Relaxed structures: C14H4S12

A uniaxial stress strained C14H4S12 along [100]. Positive strain is tensile. The atoms and the rest of the lattice relaxed, so that the only stress is the imposed one.

C14H4S12 (P21), relaxed in HSE06+D3 (VASP):
{"group": "P2_1", "cell": {"a": 6.487, "b": 18.221, "c": 9.024, "beta": 109.46}, "sites": [["C", "2a", 0.0039, 0.8784, 0.3654], ["C", "2a", 0.0212, 0.9042, 0.6599], ["C", "2a", 0.0298, 0.635, 0.3739], ["C", "2a", 0.0401, 0.6691, 0.5088], ["C", "2a", 0.0562, 0.22, 0.2608], ["C", "2a", 0.0656, 0.7632, 0.0225], ["C", "2a", 0.079, 0.7975, 0.1577], ["C", "2a", 0.1026, 0.0609, 0.8811], ["C", "2a", 0.107, 0.5258, 0.8795], ["C", "2a", 0.1089, 0.0326, 0.173], ["C", "2a", 0.1156, 0.5537, 0.1715], ["C", "2a", 0.1613, 0.7111, 0.7929], ["C", "2a", 0.2217, 0.8703, 0.4143], ["C", "2a", 0.2365, 0.8955, 0.7089], ["H", "2a", 0.0731, 0.395, 0.2626], ["H", "2a", 0.1972, 0.0472, 0.2941], ["H", "2a", 0.2038, 0.5356, 0.804], ["H", "2a", 0.3263, 0.8788, 0.8283], ["S", "2a", 0.1318, 0.4293, 0.5326], ["S", "2a", 0.1485, 0.3275, 0.7972], ["S", "2a", 0.1825, 0.2469, 0.128], ["S", "2a", 0.1916, 0.2051, 0.4589], ["S", "2a", 0.2149, 0.1216, 0.7802], ["S", "2a", 0.2572, 0.5029, 0.0737], ["S", "2a", 0.2619, 0.6057, 0.3341], ["S", "2a", 0.271, 0.0207, 0.0538], ["S", "2a", 0.288, 0.6849, 0.66], ["S", "2a", 0.297, 0.7264, 0.9907], ["S", "2a", 0.3275, 0.8097, 0.3091], ["S", "2a", 0.3957, 0.908, 0.5878]]}

C14H4S12 (P21), relaxed in rVV10 (our DFT code):
{"group": "P2_1", "cell": {"a": 6.292, "b": 17.538, "c": 9.072, "beta": 109.42}, "sites": [["C", "2a", 0.0006, 0.9055, 0.6693], ["C", "2a", 0.0137, 0.3805, 0.6272], ["C", "2a", 0.0241, 0.635, 0.3666], ["C", "2a", 0.0339, 0.6688, 0.5036], ["C", "2a", 0.054, 0.7639, 0.0233], ["C", "2a", 0.0666, 0.7986, 0.1599], ["C", "2a", 0.0694, 0.2198, 0.2631], ["C", "2a", 0.1042, 0.5235, 0.8641], ["C", "2a", 0.1128, 0.5521, 0.1586], ["C", "2a", 0.114, 0.0596, 0.8938], ["C", "2a", 0.1201, 0.0308, 0.1887], ["C", "2a", 0.1566, 0.7105, 0.7915], ["C", "2a", 0.2129, 0.8728, 0.4219], ["C", "2a", 0.2243, 0.8965, 0.7192], ["H", "2a", 0.0999, 0.3946, 0.2553], ["H", "2a", 0.2063, 0.5342, 0.7896], ["H", "2a", 0.2124, 0.0466, 0.3096], ["H", "2a", 0.3173, 0.8782, 0.8383], ["S", "2a", 0.1577, 0.4334, 0.5247], ["S", "2a", 0.1728, 0.3278, 0.7933], ["S", "2a", 0.205, 0.2476, 0.1303], ["S", "2a", 0.2099, 0.206, 0.4637], ["S", "2a", 0.2327, 0.1219, 0.7893], ["S", "2a", 0.261, 0.4986, 0.0599], ["S", "2a", 0.2673, 0.6056, 0.3249], ["S", "2a", 0.2913, 0.0184, 0.0692], ["S", "2a", 0.2926, 0.6837, 0.6584], ["S", "2a", 0.2976, 0.7257, 0.9916], ["S", "2a", 0.3267, 0.8111, 0.3134], ["S", "2a", 0.3935, 0.9111, 0.5992]]}

C14H4S12 (P21), relaxed in r2SCAN+D3(BJ) (our DFT code):
{"group": "P2_1", "cell": {"a": 6.326, "b": 17.502, "c": 9.067, "beta": 108.99}, "sites": [["C", "2a", 0.0002, 0.881, 0.369], ["C", "2a", 0.0137, 0.9053, 0.6631], ["C", "2a", 0.0315, 0.6363, 0.3717], ["C", "2a", 0.0417, 0.6709, 0.5072], ["C", "2a", 0.0593, 0.2201, 0.2599], ["C", "2a", 0.0639, 0.7621, 0.0244], ["C", "2a", 0.0775, 0.7975, 0.1598], ["C", "2a", 0.1039, 0.0596, 0.8833], ["C", "2a", 0.1071, 0.0312, 0.1752], ["C", "2a", 0.114, 0.5238, 0.8768], ["C", "2a", 0.12, 0.5519, 0.1685], ["C", "2a", 0.1639, 0.7107, 0.7928], ["C", "2a", 0.2237, 0.8724, 0.417], ["C", "2a", 0.234, 0.8956, 0.7116], ["H", "2a", 0.0857, 0.3945, 0.2617], ["H", "2a", 0.1967, 0.0472, 0.2949], ["H", "2a", 0.2152, 0.5346, 0.8028], ["H", "2a", 0.3245, 0.8766, 0.8291], ["S", "2a", 0.1394, 0.434, 0.5282], ["S", "2a", 0.1567, 0.3278, 0.793], ["S", "2a", 0.191, 0.2455, 0.1253], ["S", "2a", 0.1966, 0.2085, 0.4587], ["S", "2a", 0.2202, 0.1227, 0.7813], ["S", "2a", 0.2657, 0.4987, 0.0702], ["S", "2a", 0.2706, 0.6063, 0.3305], ["S", "2a", 0.2758, 0.0183, 0.0564], ["S", "2a", 0.2963, 0.6863, 0.6582], ["S", "2a", 0.3019, 0.7235, 0.9911], ["S", "2a", 0.333, 0.8095, 0.3102], ["S", "2a", 0.4007, 0.9102, 0.592]]}

C14H4S12 (P21), relaxed in r2SCAN+D4 (our DFT code):
{"group": "P2_1", "cell": {"a": 6.348, "b": 17.592, "c": 9.085, "beta": 108.97}, "sites": [["C", "2a", 0.0049, 0.8808, 0.3674], ["C", "2a", 0.0188, 0.9052, 0.6609], ["C", "2a", 0.0319, 0.6365, 0.3729], ["C", "2a", 0.0427, 0.6711, 0.5081], ["C", "2a", 0.0568, 0.2203, 0.2595], ["C", "2a", 0.0665, 0.7616, 0.0243], ["C", "2a", 0.0805, 0.7969, 0.1594], ["C", "2a", 0.1047, 0.06, 0.8812], ["C", "2a", 0.1087, 0.0321, 0.1727], ["C", "2a", 0.1115, 0.5242, 0.8789], ["C", "2a", 0.1182, 0.5518, 0.1703], ["C", "2a", 0.1653, 0.7106, 0.7929], ["C", "2a", 0.2274, 0.8718, 0.4153], ["C", "2a", 0.2381, 0.8952, 0.7093], ["H", "2a", 0.0803, 0.3947, 0.2639], ["H", "2a", 0.1978, 0.0483, 0.292], ["H", "2a", 0.2124, 0.5348, 0.805], ["H", "2a", 0.3281, 0.8763, 0.8266], ["S", "2a", 0.1334, 0.4338, 0.53], ["S", "2a", 0.1523, 0.3276, 0.7936], ["S", "2a", 0.1876, 0.2452, 0.1249], ["S", "2a", 0.194, 0.209, 0.4578], ["S", "2a", 0.2191, 0.1234, 0.7796], ["S", "2a", 0.2622, 0.4987, 0.0717], ["S", "2a", 0.2694, 0.606, 0.3315], ["S", "2a", 0.2769, 0.0195, 0.0541], ["S", "2a", 0.2967, 0.6863, 0.6584], ["S", "2a", 0.3029, 0.7228, 0.9909], ["S", "2a", 0.3351, 0.8085, 0.3095], ["S", "2a", 0.4042, 0.9093, 0.5898]]}

C14H4S12 (P21), -0.8% uniaxial strain along [100], relaxed in HSE06+D3 (VASP):
{"group": "P2_1", "cell": {"a": 6.433, "b": 18.23, "c": 9.026, "beta": 109.29}, "sites": [["C", "2a", 0.0016, 0.8787, 0.3639], ["C", "2a", 0.0167, 0.9038, 0.658], ["C", "2a", 0.0294, 0.6348, 0.3737], ["C", "2a", 0.0397, 0.669, 0.5085], ["C", "2a", 0.0578, 0.2201, 0.2612], ["C", "2a", 0.0648, 0.7631, 0.0218], ["C", "2a", 0.078, 0.7977, 0.1568], ["C", "2a", 0.1044, 0.0609, 0.8812], ["C", "2a", 0.1079, 0.5262, 0.8793], ["C", "2a", 0.1095, 0.0332, 0.173], ["C", "2a", 0.1156, 0.5535, 0.1712], ["C", "2a", 0.161, 0.711, 0.7922], ["C", "2a", 0.2211, 0.8704, 0.413], ["C", "2a", 0.2335, 0.8951, 0.7072], ["H", "2a", 0.0796, 0.394, 0.2654], ["H", "2a", 0.1979, 0.0482, 0.2938], ["H", "2a", 0.2062, 0.5364, 0.8042], ["H", "2a", 0.3232, 0.8778, 0.8262], ["S", "2a", 0.1355, 0.4295, 0.5342], ["S", "2a", 0.1514, 0.3278, 0.7985], ["S", "2a", 0.185, 0.2469, 0.1282], ["S", "2a", 0.1934, 0.2054, 0.4592], ["S", "2a", 0.2172, 0.1215, 0.78], ["S", "2a", 0.258, 0.5027, 0.0731], ["S", "2a", 0.263, 0.6052, 0.3338], ["S", "2a", 0.2735, 0.021, 0.0542], ["S", "2a", 0.2893, 0.6846, 0.6594], ["S", "2a", 0.2977, 0.7261, 0.99], ["S", "2a", 0.328, 0.8098, 0.308], ["S", "2a", 0.3949, 0.9081, 0.5868]]}

C14H4S12 (P21), -0.8% uniaxial strain along [100], relaxed in r2SCAN+D4 (our DFT code):
{"group": "P2_1", "cell": {"a": 6.301, "b": 17.631, "c": 9.074, "beta": 108.74}, "sites": [["C", "2a", 0.0013, 0.3805, 0.6332], ["C", "2a", 0.0099, 0.9054, 0.6599], ["C", "2a", 0.0322, 0.6364, 0.3725], ["C", "2a", 0.0423, 0.6708, 0.5077], ["C", "2a", 0.059, 0.2203, 0.2599], ["C", "2a", 0.064, 0.7619, 0.0236], ["C", "2a", 0.0772, 0.797, 0.1589], ["C", "2a", 0.1036, 0.0602, 0.8819], ["C", "2a", 0.1053, 0.0318, 0.1732], ["C", "2a", 0.1162, 0.524, 0.8786], ["C", "2a", 0.1206, 0.5522, 0.1696], ["C", "2a", 0.1644, 0.7105, 0.7924], ["C", "2a", 0.2227, 0.8716, 0.4149], ["C", "2a", 0.2306, 0.8954, 0.7087], ["H", "2a", 0.0907, 0.3952, 0.2649], ["H", "2a", 0.1943, 0.0476, 0.2927], ["H", "2a", 0.2183, 0.5343, 0.8046], ["H", "2a", 0.3203, 0.877, 0.8263], ["S", "2a", 0.1417, 0.4336, 0.5312], ["S", "2a", 0.158, 0.3275, 0.7944], ["S", "2a", 0.1914, 0.2458, 0.1256], ["S", "2a", 0.1962, 0.2087, 0.4581], ["S", "2a", 0.2197, 0.1233, 0.7801], ["S", "2a", 0.2668, 0.499, 0.0716], ["S", "2a", 0.2718, 0.6062, 0.3311], ["S", "2a", 0.2756, 0.0195, 0.0547], ["S", "2a", 0.2974, 0.6858, 0.658], ["S", "2a", 0.3022, 0.7231, 0.9902], ["S", "2a", 0.3324, 0.8085, 0.3092], ["S", "2a", 0.3992, 0.9092, 0.5895]]}

C14H4S12 (P21), -1.6% uniaxial strain along [100], relaxed in HSE06+D3 (VASP):
{"group": "P2_1", "cell": {"a": 6.381, "b": 18.229, "c": 9.045, "beta": 109.0}, "sites": [["C", "2a", 0.0017, 0.3789, 0.6385], ["C", "2a", 0.0108, 0.9041, 0.6542], ["C", "2a", 0.0298, 0.6349, 0.3743], ["C", "2a", 0.0398, 0.669, 0.5087], ["C", "2a", 0.0588, 0.2203, 0.2615], ["C", "2a", 0.0636, 0.7631, 0.0208], ["C", "2a", 0.0763, 0.7976, 0.1552], ["C", "2a", 0.1042, 0.0611, 0.8799], ["C", "2a", 0.1072, 0.0333, 0.1706], ["C", "2a", 0.1115, 0.5259, 0.8816], ["C", "2a", 0.1169, 0.5533, 0.1722], ["C", "2a", 0.1612, 0.7107, 0.7915], ["C", "2a", 0.219, 0.8702, 0.4106], ["C", "2a", 0.2287, 0.8949, 0.7037], ["H", "2a", 0.0876, 0.3944, 0.2699], ["H", "2a", 0.1951, 0.0485, 0.2909], ["H", "2a", 0.2114, 0.536, 0.807], ["H", "2a", 0.3176, 0.8775, 0.8222], ["S", "2a", 0.1399, 0.4302, 0.5372], ["S", "2a", 0.1551, 0.3281, 0.8003], ["S", "2a", 0.1876, 0.2475, 0.1289], ["S", "2a", 0.1947, 0.2059, 0.4588], ["S", "2a", 0.2179, 0.122, 0.779], ["S", "2a", 0.2606, 0.5022, 0.0746], ["S", "2a", 0.2652, 0.605, 0.3343], ["S", "2a", 0.2736, 0.0214, 0.0523], ["S", "2a", 0.2908, 0.684, 0.6591], ["S", "2a", 0.2978, 0.7256, 0.9886], ["S", "2a", 0.3271, 0.8093, 0.3063], ["S", "2a", 0.3931, 0.9076, 0.5841]]}

C14H4S12 (P21), -1.6% uniaxial strain along [100], relaxed in rVV10 (our DFT code):
{"group": "P2_1", "cell": {"a": 6.191, "b": 17.562, "c": 9.102, "beta": 108.79}, "sites": [["C", "2a", 0.0091, 0.4059, 0.337], ["C", "2a", 0.0175, 0.3812, 0.6311], ["C", "2a", 0.0271, 0.635, 0.3684], ["C", "2a", 0.0367, 0.6688, 0.5047], ["C", "2a", 0.054, 0.7639, 0.0221], ["C", "2a", 0.0658, 0.7986, 0.1579], ["C", "2a", 0.0693, 0.2202, 0.2628], ["C", "2a", 0.1112, 0.0601, 0.8907], ["C", "2a", 0.1125, 0.0315, 0.1837], ["C", "2a", 0.1142, 0.5231, 0.869], ["C", "2a", 0.1182, 0.5517, 0.1615], ["C", "2a", 0.1591, 0.71, 0.791], ["C", "2a", 0.2117, 0.8724, 0.4183], ["C", "2a", 0.2169, 0.8957, 0.7134], ["H", "2a", 0.1142, 0.3951, 0.2632], ["H", "2a", 0.2032, 0.0477, 0.3036], ["H", "2a", 0.2203, 0.5336, 0.7958], ["H", "2a", 0.3078, 0.8768, 0.8315], ["S", "2a", 0.1631, 0.4352, 0.5294], ["S", "2a", 0.1775, 0.3287, 0.7957], ["S", "2a", 0.2076, 0.2489, 0.1305], ["S", "2a", 0.2096, 0.2072, 0.4621], ["S", "2a", 0.2315, 0.1229, 0.7867], ["S", "2a", 0.2679, 0.4973, 0.0634], ["S", "2a", 0.2739, 0.6048, 0.3267], ["S", "2a", 0.2891, 0.0197, 0.0654], ["S", "2a", 0.298, 0.6822, 0.6586], ["S", "2a", 0.3, 0.7244, 0.9898], ["S", "2a", 0.3274, 0.81, 0.3108], ["S", "2a", 0.3925, 0.9098, 0.5951]]}

C14H4S12 (P21), -1.6% uniaxial strain along [100], relaxed in r2SCAN+D4 (our DFT code):
{"group": "P2_1", "cell": {"a": 6.25, "b": 17.632, "c": 9.094, "beta": 108.5}, "sites": [["C", "2a", 0.0041, 0.9056, 0.656], ["C", "2a", 0.0041, 0.3808, 0.6358], ["C", "2a", 0.032, 0.6364, 0.373], ["C", "2a", 0.042, 0.6708, 0.5079], ["C", "2a", 0.0606, 0.2205, 0.2603], ["C", "2a", 0.0625, 0.7619, 0.0224], ["C", "2a", 0.0755, 0.7969, 0.1573], ["C", "2a", 0.1036, 0.0321, 0.1709], ["C", "2a", 0.1041, 0.0605, 0.8808], ["C", "2a", 0.1192, 0.5238, 0.8809], ["C", "2a", 0.1215, 0.5519, 0.1708], ["C", "2a", 0.1642, 0.7102, 0.7918], ["C", "2a", 0.2212, 0.8714, 0.4127], ["C", "2a", 0.226, 0.8951, 0.7052], ["H", "2a", 0.0986, 0.3956, 0.2697], ["H", "2a", 0.192, 0.0481, 0.29], ["H", "2a", 0.2232, 0.534, 0.8076], ["H", "2a", 0.3148, 0.8765, 0.8223], ["S", "2a", 0.1456, 0.4344, 0.5344], ["S", "2a", 0.1616, 0.3279, 0.7964], ["S", "2a", 0.1943, 0.2465, 0.1264], ["S", "2a", 0.1976, 0.2094, 0.4579], ["S", "2a", 0.2209, 0.1238, 0.7792], ["S", "2a", 0.2685, 0.4983, 0.0733], ["S", "2a", 0.2734, 0.6057, 0.3318], ["S", "2a", 0.2767, 0.0201, 0.0532], ["S", "2a", 0.2986, 0.685, 0.6579], ["S", "2a", 0.3019, 0.7225, 0.989], ["S", "2a", 0.3317, 0.808, 0.3075], ["S", "2a", 0.3978, 0.9086, 0.5871]]}

C14H4S12 (P21), -2.4% uniaxial strain along [100], relaxed in HSE06+D3 (VASP):
{"group": "P2_1", "cell": {"a": 6.329, "b": 18.254, "c": 9.044, "beta": 108.7}, "sites": [["C", "2a", 0.0046, 0.3792, 0.6399], ["C", "2a", 0.0053, 0.9042, 0.6524], ["C", "2a", 0.0308, 0.6349, 0.3745], ["C", "2a", 0.0405, 0.669, 0.5088], ["C", "2a", 0.0595, 0.2204, 0.2616], ["C", "2a", 0.0626, 0.7631, 0.0201], ["C", "2a", 0.075, 0.7976, 0.1545], ["C", "2a", 0.1029, 0.0613, 0.8793], ["C", "2a", 0.1037, 0.0335, 0.1696], ["C", "2a", 0.1162, 0.5258, 0.8827], ["C", "2a", 0.1194, 0.5532, 0.1729], ["C", "2a", 0.1618, 0.7105, 0.7913], ["C", "2a", 0.2174, 0.8701, 0.4095], ["C", "2a", 0.2244, 0.8946, 0.7021], ["H", "2a", 0.095, 0.3946, 0.2722], ["H", "2a", 0.1911, 0.0488, 0.2896], ["H", "2a", 0.2179, 0.5358, 0.8085], ["H", "2a", 0.3125, 0.877, 0.8204], ["S", "2a", 0.1438, 0.4307, 0.5387], ["S", "2a", 0.1584, 0.3285, 0.8014], ["S", "2a", 0.1897, 0.248, 0.1292], ["S", "2a", 0.1953, 0.2063, 0.4585], ["S", "2a", 0.2177, 0.1223, 0.7785], ["S", "2a", 0.2642, 0.5018, 0.0754], ["S", "2a", 0.2681, 0.6046, 0.3347], ["S", "2a", 0.2727, 0.0218, 0.0517], ["S", "2a", 0.2927, 0.6835, 0.6589], ["S", "2a", 0.2982, 0.7251, 0.988], ["S", "2a", 0.3266, 0.809, 0.3054], ["S", "2a", 0.3917, 0.9071, 0.5831]]}

C14H4S12 (P21), -2.4% uniaxial strain along [100], relaxed in r2SCAN+D3(BJ) (our DFT code):
{"group": "P2_1", "cell": {"a": 6.174, "b": 17.555, "c": 9.078, "beta": 108.29}, "sites": [["C", "2a", 0.0088, 0.4058, 0.3447], ["C", "2a", 0.0134, 0.3812, 0.6363], ["C", "2a", 0.0315, 0.6358, 0.3716], ["C", "2a", 0.0406, 0.6703, 0.5067], ["C", "2a", 0.0579, 0.7623, 0.0214], ["C", "2a", 0.0649, 0.2205, 0.2615], ["C", "2a", 0.0699, 0.7975, 0.1564], ["C", "2a", 0.1002, 0.0321, 0.1736], ["C", "2a", 0.1035, 0.0603, 0.8834], ["C", "2a", 0.1244, 0.5516, 0.1687], ["C", "2a", 0.1248, 0.5235, 0.8789], ["C", "2a", 0.1623, 0.71, 0.7909], ["C", "2a", 0.2142, 0.8718, 0.4128], ["C", "2a", 0.2155, 0.8952, 0.7053], ["H", "2a", 0.1142, 0.3952, 0.2713], ["H", "2a", 0.1883, 0.0484, 0.2927], ["H", "2a", 0.2313, 0.534, 0.8062], ["H", "2a", 0.3037, 0.8761, 0.8224], ["S", "2a", 0.1575, 0.4352, 0.5353], ["S", "2a", 0.171, 0.3285, 0.7978], ["S", "2a", 0.2012, 0.2473, 0.1281], ["S", "2a", 0.2021, 0.2093, 0.4592], ["S", "2a", 0.2233, 0.1234, 0.7813], ["S", "2a", 0.2736, 0.4977, 0.0713], ["S", "2a", 0.2765, 0.6052, 0.3307], ["S", "2a", 0.277, 0.02, 0.0565], ["S", "2a", 0.2994, 0.6841, 0.6574], ["S", "2a", 0.3003, 0.7224, 0.9881], ["S", "2a", 0.3279, 0.8085, 0.3074], ["S", "2a", 0.3911, 0.9089, 0.5878]]}

C14H4S12 (P21), -2.4% uniaxial strain along [100], relaxed in r2SCAN+D4 (our DFT code):
{"group": "P2_1", "cell": {"a": 6.199, "b": 17.648, "c": 9.1, "beta": 108.25}, "sites": [["C", "2a", 0.0018, 0.4058, 0.3466], ["C", "2a", 0.0068, 0.3811, 0.6375], ["C", "2a", 0.0337, 0.6363, 0.3736], ["C", "2a", 0.0434, 0.6708, 0.5082], ["C", "2a", 0.0609, 0.2208, 0.2604], ["C", "2a", 0.0618, 0.7618, 0.022], ["C", "2a", 0.0744, 0.797, 0.1565], ["C", "2a", 0.099, 0.0325, 0.1694], ["C", "2a", 0.1022, 0.0607, 0.8799], ["C", "2a", 0.1247, 0.5518, 0.1719], ["C", "2a", 0.125, 0.5237, 0.8828], ["C", "2a", 0.1652, 0.71, 0.7917], ["C", "2a", 0.2197, 0.8712, 0.4114], ["C", "2a", 0.2213, 0.8947, 0.7031], ["H", "2a", 0.107, 0.3957, 0.2732], ["H", "2a", 0.1866, 0.0488, 0.2881], ["H", "2a", 0.2311, 0.5338, 0.8101], ["H", "2a", 0.3089, 0.8757, 0.8199], ["S", "2a", 0.1494, 0.4351, 0.5365], ["S", "2a", 0.1648, 0.3284, 0.7977], ["S", "2a", 0.1963, 0.2472, 0.1269], ["S", "2a", 0.1976, 0.21, 0.4577], ["S", "2a", 0.22, 0.1242, 0.7788], ["S", "2a", 0.2728, 0.4979, 0.0746], ["S", "2a", 0.2749, 0.0207, 0.0524], ["S", "2a", 0.2771, 0.6053, 0.3326], ["S", "2a", 0.3012, 0.6844, 0.6582], ["S", "2a", 0.3026, 0.7218, 0.9886], ["S", "2a", 0.3312, 0.8075, 0.307], ["S", "2a", 0.3963, 0.908, 0.5859]]}

C14H4S12 (P21), -2.4% uniaxial strain along [100], other dimensions held, relaxed in HSE06+D3 (VASP):
{"group": "P2_1", "cell": {"a": 6.329, "b": 18.212, "c": 8.997, "beta": 109.08}, "sites": [["C", "2a", 0.0048, 0.9039, 0.6574], ["C", "2a", 0.0066, 0.3792, 0.6368], ["C", "2a", 0.0265, 0.6346, 0.3717], ["C", "2a", 0.0373, 0.6688, 0.507], ["C", "2a", 0.0595, 0.7633, 0.0208], ["C", "2a", 0.0629, 0.2202, 0.2627], ["C", "2a", 0.0717, 0.798, 0.1557], ["C", "2a", 0.108, 0.0609, 0.884], ["C", "2a", 0.1093, 0.526, 0.8765], ["C", "2a", 0.1113, 0.0334, 0.1764], ["C", "2a", 0.115, 0.5531, 0.1689], ["C", "2a", 0.1592, 0.7106, 0.7913], ["C", "2a", 0.216, 0.8705, 0.413], ["C", "2a", 0.2247, 0.8947, 0.7074], ["H", "2a", 0.0946, 0.394, 0.2667], ["H", "2a", 0.2, 0.0488, 0.2973], ["H", "2a", 0.2102, 0.5363, 0.8018], ["H", "2a", 0.3142, 0.8771, 0.8265], ["S", "2a", 0.1463, 0.4306, 0.5352], ["S", "2a", 0.1619, 0.3287, 0.7999], ["S", "2a", 0.1935, 0.2477, 0.13], ["S", "2a", 0.1996, 0.2058, 0.4613], ["S", "2a", 0.2232, 0.1216, 0.7825], ["S", "2a", 0.2593, 0.5018, 0.0707], ["S", "2a", 0.2643, 0.6046, 0.3321], ["S", "2a", 0.2792, 0.0212, 0.0577], ["S", "2a", 0.29, 0.6838, 0.6585], ["S", "2a", 0.2959, 0.7256, 0.9894], ["S", "2a", 0.3246, 0.8098, 0.3076], ["S", "2a", 0.3908, 0.9079, 0.5877]]}

C14H4S12 (P21), -2.4% uniaxial strain along [100], other dimensions held, relaxed in r2SCAN+D4 (our DFT code):
{"group": "P2_1", "cell": {"a": 6.199, "b": 17.604, "c": 9.057, "beta": 108.63}, "sites": [["C", "2a", 0.0012, 0.4056, 0.3413], ["C", "2a", 0.0091, 0.3809, 0.6343], ["C", "2a", 0.0313, 0.6359, 0.3714], ["C", "2a", 0.041, 0.6704, 0.5068], ["C", "2a", 0.0595, 0.7623, 0.0224], ["C", "2a", 0.0635, 0.2205, 0.2613], ["C", "2a", 0.072, 0.7975, 0.1577], ["C", "2a", 0.105, 0.0321, 0.1756], ["C", "2a", 0.1055, 0.0603, 0.8842], ["C", "2a", 0.1197, 0.5239, 0.8769], ["C", "2a", 0.1222, 0.5519, 0.1681], ["C", "2a", 0.1632, 0.7102, 0.7917], ["C", "2a", 0.2182, 0.8715, 0.4149], ["C", "2a", 0.2226, 0.8951, 0.7086], ["H", "2a", 0.1052, 0.3953, 0.2672], ["H", "2a", 0.1941, 0.0483, 0.2953], ["H", "2a", 0.2249, 0.5343, 0.8036], ["H", "2a", 0.3119, 0.8762, 0.8263], ["S", "2a", 0.1518, 0.4346, 0.5326], ["S", "2a", 0.1676, 0.3283, 0.7965], ["S", "2a", 0.1991, 0.247, 0.1277], ["S", "2a", 0.2012, 0.209, 0.46], ["S", "2a", 0.2236, 0.1233, 0.782], ["S", "2a", 0.2703, 0.4983, 0.07], ["S", "2a", 0.2751, 0.6054, 0.3305], ["S", "2a", 0.2794, 0.02, 0.0577], ["S", "2a", 0.2994, 0.6846, 0.6581], ["S", "2a", 0.3014, 0.7228, 0.99], ["S", "2a", 0.3301, 0.8085, 0.3091], ["S", "2a", 0.396, 0.9087, 0.5904]]}
